Relaxed structures: HfWO5

Biaxial strain was applied to HfWO5 in the (100) plane. Positive strain is tensile. Indices refer to the conventional cell of the ordered crystal (Pm). The atoms and the rest of the lattice relaxed, so that the only stress is the imposed one.

HfWO5 (Pm), -3% biaxial strain in the (100) plane, relaxed in PBEsol (VASP):
{"group": "Pm", "cell": {"a": 3.926, "b": 3.681, "c": 6.361, "beta": 97.1}, "sites": [["Hf", "1a", 0.2942, 0, 0.2109], ["O", "1a", 0.2093, 0, 0.8353], ["O", "1a", 0.6247, 0, 0.4993], ["O", "1a", 0.7512, 0, 0.0923], ["O", "1b", 0.2052, 0.5, 0.2875], ["O", "1b", 0.6769, 0.5, 0.7941], ["W", "1a", 0.7386, 0, 0.7806]]}

HfWO5 (Pm), -1.5% biaxial strain in the (100) plane, relaxed in PBEsol (VASP):
{"group": "Pm", "cell": {"a": 3.896, "b": 3.738, "c": 6.458, "beta": 97.85}, "sites": [["Hf", "1a", 0.2981, 0, 0.2109], ["O", "1a", 0.2067, 0, 0.8364], ["O", "1a", 0.6106, 0, 0.5051], ["O", "1a", 0.7535, 0, 0.0923], ["O", "1b", 0.2153, 0.5, 0.2773], ["O", "1b", 0.6876, 0.5, 0.7948], ["W", "1a", 0.7282, 0, 0.7832]]}

HfWO5 (Pm), +1.5% biaxial strain in the (100) plane, relaxed in PBEsol (VASP):
{"group": "Pm", "cell": {"a": 3.857, "b": 3.852, "c": 6.656, "beta": 100.43}, "sites": [["Hf", "1a", 0.3155, 0, 0.2094], ["O", "1a", 0.1964, 0, 0.8392], ["O", "1a", 0.578, 0, 0.5158], ["O", "1a", 0.7664, 0, 0.0938], ["O", "1b", 0.2552, 0.5, 0.2558], ["O", "1b", 0.6868, 0.5, 0.7974], ["W", "1a", 0.7018, 0, 0.7886]]}

HfWO5 (Pm), +3% biaxial strain in the (100) plane, relaxed in PBEsol (VASP):
{"group": "Pm", "cell": {"a": 3.841, "b": 3.908, "c": 6.758, "beta": 102.32}, "sites": [["Hf", "1a", 0.3291, 0, 0.2082], ["O", "1a", 0.1883, 0, 0.8407], ["O", "1a", 0.557, 0, 0.5201], ["O", "1a", 0.7777, 0, 0.0953], ["O", "1b", 0.2893, 0.5, 0.2458], ["O", "1b", 0.6765, 0.5, 0.799], ["W", "1a", 0.6821, 0, 0.7909]]}

HfWO5 (Pm), +3% biaxial strain in the (100) plane, other dimensions held, relaxed in PBEsol (VASP):
{"group": "Pm", "cell": {"a": 3.878, "b": 3.908, "c": 6.754, "beta": 99.24}, "sites": [["Hf", "1a", 0.3131, 0, 0.2112], ["O", "1a", 0.1955, 0, 0.8393], ["O", "1a", 0.5726, 0, 0.5202], ["O", "1a", 0.7626, 0, 0.0921], ["O", "1b", 0.2619, 0.5, 0.2516], ["O", "1b", 0.6923, 0.5, 0.7971], ["W", "1a", 0.702, 0, 0.7886]]}
